Relaxed structures: SiC

In SiC, one C atom in 24 (site 3 of 3) was replaced by B, N or P. All runs used one cell of 48 atoms, in which the atoms and the lattice relaxed.

B substituting for C (site 3 of 3) in SiC (P63mc), 1 in 24, relaxed in r2SCAN:
{"group": "P3m1", "cell": {"a": 6.169, "c": 15.19}, "sites": [["B", "1a", 0, 0, 0.544], ["C", "1a", 0, 0, 0.208], ["C", "1b", "1/3", "2/3", 0.0416], ["C", "1b", "1/3", "2/3", 0.7082], ["C", "1c", "2/3", "1/3", 0.3734], ["C", "1c", "2/3", "1/3", 0.8768], ["C", "3d", 0.1668, 0.3336, 0.875], ["C", "3d", 0.1681, 0.3363, 0.3724], ["C", "3d", 0.3328, 0.1664, 0.0417], ["C", "3d", 0.3366, 0.1683, 0.7107], ["C", "3d", 0.5002, 0.0004, 0.2069], ["C", "3d", 0.5006, 0.0012, 0.5417], ["Si", "1a", 0, 0, 0.3326], ["Si", "1a", 0, 0, 0.671], ["Si", "1b", "1/3", "2/3", 0.1658], ["Si", "1b", "1/3", "2/3", 0.8333], ["Si", "1c", "2/3", "1/3", 0.0006], ["Si", "1c", "2/3", "1/3", 0.4987], ["Si", "3d", 0.1667, 0.3335, 0.9998], ["Si", "3d", 0.1698, 0.3397, 0.4968], ["Si", "3d", 0.3329, 0.1664, 0.1658], ["Si", "3d", 0.3351, 0.1675, 0.8345], ["Si", "3d", 0.5001, 0.0002, 0.331], ["Si", "3d", 0.5003, 0.0006, 0.6673]]}

B substituting for C (site 3 of 3) in SiC (P63mc), 1 in 24, relaxed in PBEsol:
{"group": "P3m1", "cell": {"a": 6.168, "c": 15.19}, "sites": [["B", "1a", 0, 0, 0.544], ["C", "1a", 0, 0, 0.2081], ["C", "1b", "1/3", "2/3", 0.0415], ["C", "1b", "1/3", "2/3", 0.7082], ["C", "1c", "2/3", "1/3", 0.3734], ["C", "1c", "2/3", "1/3", 0.8769], ["C", "3d", 0.1668, 0.3336, 0.875], ["C", "3d", 0.1682, 0.3363, 0.3724], ["C", "3d", 0.3327, 0.1663, 0.0417], ["C", "3d", 0.3367, 0.1684, 0.7107], ["C", "3d", 0.5002, 0.0005, 0.2069], ["C", "3d", 0.5006, 0.0011, 0.5417], ["Si", "1a", 0, 0, 0.3327], ["Si", "1a", 0, 0, 0.6711], ["Si", "1b", "1/3", "2/3", 0.1658], ["Si", "1b", "1/3", "2/3", 0.8333], ["Si", "1c", "2/3", "1/3", 0.0007], ["Si", "1c", "2/3", "1/3", 0.4987], ["Si", "3d", 0.1668, 0.3335, 0.9998], ["Si", "3d", 0.1699, 0.3397, 0.4968], ["Si", "3d", 0.3328, 0.1664, 0.1658], ["Si", "3d", 0.3352, 0.1676, 0.8345], ["Si", "3d", 0.5001, 0.0003, 0.331], ["Si", "3d", 0.5003, 0.0006, 0.6672]]}

N substituting for C (site 3 of 3) in SiC (P63mc), 1 in 24, spin-polarized, relaxed in r2SCAN:
{"group": "P3m1", "cell": {"a": 6.149, "c": 15.079}, "sites": [["C", "1a", 0, 0, 0.2078], ["C", "1b", "1/3", "2/3", 0.0416], ["C", "1b", "1/3", "2/3", 0.7078], ["C", "1c", "2/3", "1/3", 0.3751], ["C", "1c", "2/3", "1/3", 0.8733], ["C", "3d", 0.0001, 0.5001, 0.2084], ["C", "3d", 0.1658, 0.3316, 0.3754], ["C", "3d", 0.1667, 0.3334, 0.8741], ["C", "3d", 0.3321, 0.1661, 0.7067], ["C", "3d", 0.3336, 0.1668, 0.0414], ["C", "3d", 0.5004, 0.0009, 0.542], ["N", "1a", 0, 0, 0.5418], ["Si", "1a", 0, 0, 0.3322], ["Si", "1a", 0, 0, 0.6681], ["Si", "1b", "1/3", "2/3", 0.1666], ["Si", "1b", "1/3", "2/3", 0.8329], ["Si", "1c", "2/3", "1/3", 0.5002], ["Si", "1c", "2/3", "1/3", 0.9993], ["Si", "3d", 0.0001, 0.5, 0.667], ["Si", "3d", 0.1667, 0.3334, 0.9997], ["Si", "3d", 0.17, 0.3401, 0.4993], ["Si", "3d", 0.3323, 0.1661, 0.8327], ["Si", "3d", 0.3337, 0.1668, 0.1664], ["Si", "3d", 0.5004, 0.0008, 0.333]]}

N substituting for C (site 3 of 3) in SiC (P63mc), 1 in 24, spin-polarized, relaxed in PBEsol:
{"group": "P3m1", "cell": {"a": 6.15, "c": 15.077}, "sites": [["C", "1a", 0, 0, 0.2077], ["C", "1b", "1/3", "2/3", 0.0415], ["C", "1b", "1/3", "2/3", 0.7079], ["C", "1c", "2/3", "1/3", 0.3751], ["C", "1c", "2/3", "1/3", 0.8732], ["C", "3d", 0.0001, 0.5001, 0.2084], ["C", "3d", 0.1658, 0.3316, 0.3754], ["C", "3d", 0.1667, 0.3333, 0.8741], ["C", "3d", 0.3321, 0.1661, 0.7067], ["C", "3d", 0.3336, 0.1668, 0.0413], ["C", "3d", 0.5005, 0.0009, 0.5421], ["N", "1a", 0, 0, 0.5417], ["Si", "1a", 0, 0, 0.332], ["Si", "1a", 0, 0, 0.668], ["Si", "1b", "1/3", "2/3", 0.1666], ["Si", "1b", "1/3", "2/3", 0.833], ["Si", "1c", "2/3", "1/3", 0.5001], ["Si", "1c", "2/3", "1/3", 0.9993], ["Si", "3d", 0.0003, 0.5001, 0.667], ["Si", "3d", 0.1667, 0.3334, 0.9998], ["Si", "3d", 0.1698, 0.3396, 0.4994], ["Si", "3d", 0.3322, 0.1661, 0.8327], ["Si", "3d", 0.3337, 0.1668, 0.1664], ["Si", "3d", 0.5004, 0.0008, 0.333]]}

P substituting for C (site 3 of 3) in SiC (P63mc), 1 in 24, relaxed in r2SCAN:
{"group": "P3m1", "cell": {"a": 6.206, "c": 15.246}, "sites": [["C", "1a", 0, 0, 0.2072], ["C", "1b", "1/3", "2/3", 0.0416], ["C", "1b", "1/3", "2/3", 0.7084], ["C", "1c", "2/3", "1/3", 0.3733], ["C", "1c", "2/3", "1/3", 0.8776], ["C", "3d", 0.1671, 0.3342, 0.8756], ["C", "3d", 0.1685, 0.3369, 0.3703], ["C", "3d", 0.3327, 0.1664, 0.0415], ["C", "3d", 0.3379, 0.1689, 0.7122], ["C", "3d", 0.5005, 0.0009, 0.2059], ["C", "3d", 0.5024, 0.0049, 0.5427], ["P", "1a", 0, 0, 0.5414], ["Si", "1a", 0, 0, 0.3316], ["Si", "1a", 0, 0, 0.6839], ["Si", "1b", "1/3", "2/3", 0.1654], ["Si", "1b", "1/3", "2/3", 0.8337], ["Si", "1c", "2/3", "1/3", 0.0012], ["Si", "1c", "2/3", "1/3", 0.4996], ["Si", "3d", 0.167, 0.334, 0.0003], ["Si", "3d", 0.1887, 0.3773, 0.4929], ["Si", "3d", 0.3323, 0.1662, 0.1654], ["Si", "3d", 0.3355, 0.1678, 0.8362], ["Si", "3d", 0.5007, 0.0014, 0.6677], ["Si", "3d", 0.5008, 0.0016, 0.3293]]}

P substituting for C (site 3 of 3) in SiC (P63mc), 1 in 24, relaxed in PBEsol:
{"group": "P3m1", "cell": {"a": 6.206, "c": 15.237}, "sites": [["C", "1a", 0, 0, 0.2073], ["C", "1b", "1/3", "2/3", 0.0415], ["C", "1b", "1/3", "2/3", 0.7083], ["C", "1c", "2/3", "1/3", 0.3733], ["C", "1c", "2/3", "1/3", 0.8777], ["C", "3d", 0.1671, 0.3342, 0.8755], ["C", "3d", 0.1685, 0.3369, 0.3703], ["C", "3d", 0.3326, 0.1663, 0.0414], ["C", "3d", 0.3388, 0.1694, 0.7121], ["C", "3d", 0.5005, 0.0009, 0.2058], ["C", "3d", 0.502, 0.0041, 0.5424], ["P", "1a", 0, 0, 0.5426], ["Si", "1a", 0, 0, 0.3316], ["Si", "1a", 0, 0, 0.6854], ["Si", "1b", "1/3", "2/3", 0.1654], ["Si", "1b", "1/3", "2/3", 0.8337], ["Si", "1c", "2/3", "1/3", 0.0014], ["Si", "1c", "2/3", "1/3", 0.4991], ["Si", "3d", 0.1671, 0.3341, 0.0003], ["Si", "3d", 0.1874, 0.3748, 0.4928], ["Si", "3d", 0.3321, 0.166, 0.1654], ["Si", "3d", 0.3357, 0.1679, 0.8364], ["Si", "3d", 0.5006, 0.0012, 0.6676], ["Si", "3d", 0.501, 0.0019, 0.3292]]}
